Relaxed structures: CdHgS2

The amount of As in CdHgS2 was varied, by putting it in place of one S atom (site 2 of 6) in cells of 24 and 12 atoms. In each cell the atoms and the lattice relaxed.

As substituting for S (site 2 of 6) in CdHgS2 (Pmm2), 8.33% As, spin-polarized, relaxed in PBE (VASP):
24
Lattice="0 -4.1906 4.213 0 4.1906 4.213 -18.2139 0 -4.213" pbc="T T T"
S -13.743 0 -2.107
S -16.701 -2.095 0
As -10.497 -2.095 0
Hg -12.178 -0.129 0
Cd -6.047 -0.025 0
Hg -0.008 0.001 0
S -16.702 2.095 0
S -10.657 2.095 0
Cd -9.035 2.095 2.003
Cd -15.222 -2.095 2.111
Hg -3.048 -2.095 2.124
S -13.743 0 2.107
S -7.527 0 2.106
S -1.525 0 2.107
Cd -15.222 2.095 2.102
Hg -3.048 2.095 2.089
Cd -9.035 -2.095 2.21
S -4.585 -2.095 4.213
Cd -6.047 0.025 4.213
Hg -0.008 -0.001 4.213
Hg -12.178 0.129 4.213
S -4.543 2.095 4.213
S -7.527 0 6.32
S -1.525 0 6.32

As substituting for S (site 2 of 6) in CdHgS2 (Pmm2), 16.7% As, relaxed in PBE (VASP):
12
Lattice="0 0 -4.1853 0 -4.1764 0 -18.5156 0 0" pbc="T T T"
Cd -15.514 -2.088 -2.093
Cd -9.116 -2.088 -2.093
Hg -3.076 -2.088 -2.093
S -14.029 0 -2.093
S -7.593 0 -2.093
S -1.553 0 -2.093
S -17.014 -2.088 0
As -10.794 -2.088 0
S -4.609 -2.088 0
Hg -12.423 0 0
Cd -6.097 0 0
Hg -0.018 0 0
